Relaxed structures: VPt9Pd2

In VPt9Pd2, one V atom in 4 was replaced by Cr or Fe. All runs used one cell of 48 atoms, in which the atoms and the lattice relaxed.

VPt9Pd2 (P4/mmm), relaxed in PBEsol:
{"group": "P4/mmm", "cell": {"a": 3.886, "c": 11.685}, "sites": [["Pd", "2g", 0, 0, 0.3316], ["Pt", "1c", 0.5, 0.5, 0], ["Pt", "2e", 0, 0.5, 0.5], ["Pt", "2h", 0.5, 0.5, 0.3299], ["Pt", "4i", 0, 0.5, 0.1593], ["V", "1a", 0, 0, 0]]}

Cr substituting for V in VPt9Pd2 (P4/mmm), 1 in 4, spin-polarized, relaxed in r2SCAN (doubtful: the cells may be in different spin or electronic states, so their differences needn't come from the stated change):
{"group": "I4/mmm", "cell": {"a": 7.816, "c": 23.578}, "sites": [["Cr", "2a", 0, 0, 0], ["Pd", "4e", 0, 0, 0.1654], ["Pd", "4e", 0, 0, 0.3335], ["Pd", "8g", 0, 0.5, 0.1659], ["Pt", "8h", 0.2467, 0.2467, 0.5], ["Pt", "16m", 0.2498, 0.2498, 0.335], ["Pt", "16n", 0, 0.2498, 0.4196], ["Pt", "16n", 0, 0.2501, 0.2497], ["Pt", "16n", 0, 0.251, 0.0801], ["V", "2b", 0, 0, 0.5], ["V", "4c", 0, 0.5, 0]]}

Cr substituting for V in VPt9Pd2 (P4/mmm), 1 in 4, spin-polarized, relaxed in PBEsol:
{"group": "I4/mmm", "cell": {"a": 7.769, "c": 23.384}, "sites": [["Cr", "2a", 0, 0, 0], ["Pd", "4e", 0, 0, 0.1653], ["Pd", "4e", 0, 0, 0.3339], ["Pd", "8g", 0, 0.5, 0.1659], ["Pt", "8h", 0.2473, 0.2473, 0.5], ["Pt", "16m", 0.2499, 0.2499, 0.335], ["Pt", "16n", 0, 0.2499, 0.2497], ["Pt", "16n", 0, 0.2502, 0.4199], ["Pt", "16n", 0, 0.2508, 0.0797], ["V", "2b", 0, 0, 0.5], ["V", "4c", 0, 0.5, 0]]}

Fe substituting for V in VPt9Pd2 (P4/mmm), 1 in 4, spin-polarized, relaxed in r2SCAN (doubtful):
{"group": "I4/mmm", "cell": {"a": 7.82, "c": 23.542}, "sites": [["Fe", "2a", 0, 0, 0], ["Pd", "4e", 0, 0, 0.1656], ["Pd", "4e", 0, 0, 0.3337], ["Pd", "8g", 0, 0.5, 0.166], ["Pt", "8h", 0.2476, 0.2476, 0.5], ["Pt", "16m", 0.25, 0.25, 0.1649], ["Pt", "16n", 0, 0.2501, 0.2498], ["Pt", "16n", 0, 0.2502, 0.4197], ["Pt", "16n", 0, 0.2506, 0.0799], ["V", "2b", 0, 0, 0.5], ["V", "4c", 0, 0.5, 0]]}

Fe substituting for V in VPt9Pd2 (P4/mmm), 1 in 4, spin-polarized, relaxed in PBEsol:
{"group": "I4/mmm", "cell": {"a": 7.769, "c": 23.37}, "sites": [["Fe", "2a", 0, 0, 0], ["Pd", "4e", 0, 0, 0.1653], ["Pd", "4e", 0, 0, 0.3339], ["Pd", "8g", 0, 0.5, 0.1659], ["Pt", "8h", 0.248, 0.248, 0.5], ["Pt", "16m", 0.2499, 0.2499, 0.335], ["Pt", "16n", 0, 0.25, 0.2498], ["Pt", "16n", 0, 0.2501, 0.4201], ["Pt", "16n", 0, 0.2511, 0.0798], ["V", "2b", 0, 0, 0.5], ["V", "4c", 0, 0.5, 0]]}
